Crystal record: AlPtCu4 (F-43m)

AlPtCu4 was derived from MgPtCu4 (F-43m) by replacing Mg by Al.

r2SCAN: meta-GGA DFT (our DFT code), gave the structure
PBEsol: plane-wave DFT (our DFT code), relaxed for itself

Computing times, on virtual CPUs of a shared AMD EPYC server
Method | k-points | One run
r2SCAN (our DFT code) | 9×9×9 | 32 s on 1 CPU
PBEsol (our DFT code) | 9×9×9 | 18 s on 1 CPU
MS1 (VASP) | 9×9×9 | not given
TPSS (VASP) | 9×9×9 | not given
HSE06 (our DFT code) | 7×7×7 | 49 s on 4 CPUs
HSEsol+SOC (our DFT code) | 7×7×7 | 4.5 min on 12 CPUs
One run is the wall time to compute the 6-atom cell from scratch, at fixed geometry with those k-points, plus any analysis of its bands, orbitals and charges, which differs between methods.

A machine-learned potential finds that this structure, once disturbed, distorts and gains at least 143 meV per atom. The plasma energy is the unscreened one, from the bands' slopes on the Fermi surface, which was sampled on a fine grid of its own, and not on the k-mesh. It is not the plasmon's energy, which is shifted by transitions between bands. Among metals that have been measured, Drude fits to optical data mostly come within 10% of such values for simple and noble metals. They are up to about 40% lower for transition metals and their compounds, and lower still for strongly correlated ones. Spin-orbit coupling can matter with Pt: in tests on metals with 5d elements, it lowered the plasma energy by 5% typically and 17% at most. The product ρλ of resistivity and mean free path follows from the Fermi surface alone, which was sampled on a fine grid of its own, and not on the k-mesh. It assumes one mean free path λ for all electrons, and gives neither ρ nor λ by itself. The smaller it is, the less resistivity a thin film's or wire's surfaces add. As a guide to real films it is rough: among metals that have been measured, fits to resistivity against thickness match it for some, and are larger for most, at times tenfold. Spin-orbit coupling can matter with Pt: in tests on W and Pt, it raised ρλ by 10 to 25%.

Property | Method and value
Formation energy (eV/atom) | r2SCAN gives −0.173, PBEsol gives −0.161
Volume per atom (Å³) | r2SCAN gives 12.60, PBEsol gives 12.49
Drude plasma energy (mean over directions), in eV | r2SCAN gives 5.40, PBEsol gives 5.16
Resistivity times mean free path, ρλ (mean over directions), in 10⁻¹⁶ Ω m² | r2SCAN gives 11.3, PBEsol gives 11.7

It has no band gap in r2SCAN. It has none in HSE06 or HSEsol+SOC either.

At 0 K, PBEsol finds no imaginary vibration at the zone centre.

Cubic, F-43m (No. 216), with a = 6.711 Å
Al 4a (0, 0, 0)
Cu 16e (0.125, 0.125, 0.625)
Pt 4c (1/4, 1/4, 1/4)